Relaxed structures: Y2TaNbO8

One point defect at a time was put into Y2TaNbO8: O vacancy (site 4 of 4); Y vacancy (site 2 of 2). The perfect cell has 24 atoms. Its lattice was held, and the atoms relaxed.

A neutral O vacancy (site 4 of 4) in Y2TaNbO8 (C2), 24-atom cell, relaxed in r2SCAN (VASP):
23
Lattice="0.1569 -5.4887 3.8233 0.1569 5.4887 3.8233 -7.0283 0 -0.0253" pbc="T T T"
O -2.441 -0.363 0.773
Nb -4.327 1.197 0.944
Y -0.832 1.404 0.989
O -6.234 -0.367 1.115
O -4.698 -2.317 2.52
O -1.117 3.163 2.539
O -3.988 0.476 2.659
Y -2.568 -1.406 2.85
Ta -6.157 -1.191 2.856
Y -6.039 4.067 2.855
O -0.835 0.27 3.043
O -3.951 3.182 3.188
O -2.739 -3.164 4.367
O -6.311 2.285 4.387
O -5.843 -0.388 4.568
Nb -0.7 1.154 4.792
Y -4.207 1.425 4.768
O -2.543 -0.338 4.93
O -5.63 -3.176 5.076
O -2.106 2.31 5.136
O -0.476 0.372 6.527
Ta -2.379 -1.141 6.685
O -4.193 0.333 6.854

A neutral O vacancy (site 4 of 4) in Y2TaNbO8 (C2), 24-atom cell, relaxed in PBE (VASP):
23
Lattice="0.161 -5.5392 3.8475 0.161 5.5392 3.8475 -7.0671 0 -0.0314" pbc="T T T"
O -2.441 -0.368 0.776
Nb -4.339 1.212 0.945
Y -0.832 1.415 0.997
O -6.299 -0.387 1.115
O -4.73 -2.327 2.521
O -1.122 3.205 2.539
O -3.992 0.492 2.668
Y -2.582 -1.414 2.866
Ta -6.191 -1.193 2.869
Y -6.072 4.101 2.867
O -0.841 0.272 3.074
O -3.971 3.223 3.214
O -2.747 -3.195 4.38
O -6.341 2.289 4.396
O -5.853 -0.403 4.592
Nb -0.701 1.168 4.831
Y -4.226 1.438 4.795
O -2.569 -0.342 4.962
O -5.653 -3.224 5.11
O -2.115 2.325 5.173
O -0.462 0.38 6.567
Ta -2.387 -1.146 6.726
O -4.22 0.342 6.902
